ScCrB4 (Pmmm)

ScCrB4 was modelled from ScVB4 (Pmmm; itself made from TiB2 by substitution) by replacing V by Cr.

Structure relaxed by PBE in the program GPAW. Relaxed separately: the machine-learned potential MACE-MPA-0.

Computing times, on virtual CPUs of a shared server
Method | k-points | One run
PBE (GPAW) | 12×11×7 | 2.1 min on 4 CPUs
MACE-MPA-0 | n/a | under 1 s on 1 CPU
One run is the wall time to compute the 6-atom cell from scratch, at fixed geometry with those k-points, plus any analysis of its bands, orbitals and charges, which differs between methods.

The density of states is a broadened average over interpolated bands, and can be 20% or more from the value at the Fermi level itself. Bulk ScCrB4 was computed with parallel spins. At its relaxed geometry under PBE, the lower of two antiparallel starts ends about 20 meV per magnetic atom higher, and no other order was tried.

Orthorhombic, Pmmm (No. 47), with a = 3.033 Å, b = 3.290 Å, c = 5.238 Å
B 2t (1/2, 1/2, 0.161), 2r (0, 1/2, 0.323)
Sc 1d (1/2, 0, 1/2)
Cr 1a (0, 0, 0)

Property | PBE | MACE-MPA-0
Formation energy (eV/atom) | −0.631 | −0.628
Spin moment per atom (μB) | 0.19 | n/a
Volume per atom (Å³) | 8.71 | 8.65
Bulk modulus (GPa) | n/a | 245
Density of states at E_F (states/eV per atom) | 0.23 | n/a

It has no band gap in PBE, and the states at the Fermi level are mainly Cr d.

At 0 K, MACE-MPA-0 finds no imaginary vibration in a supercell of 48 atoms.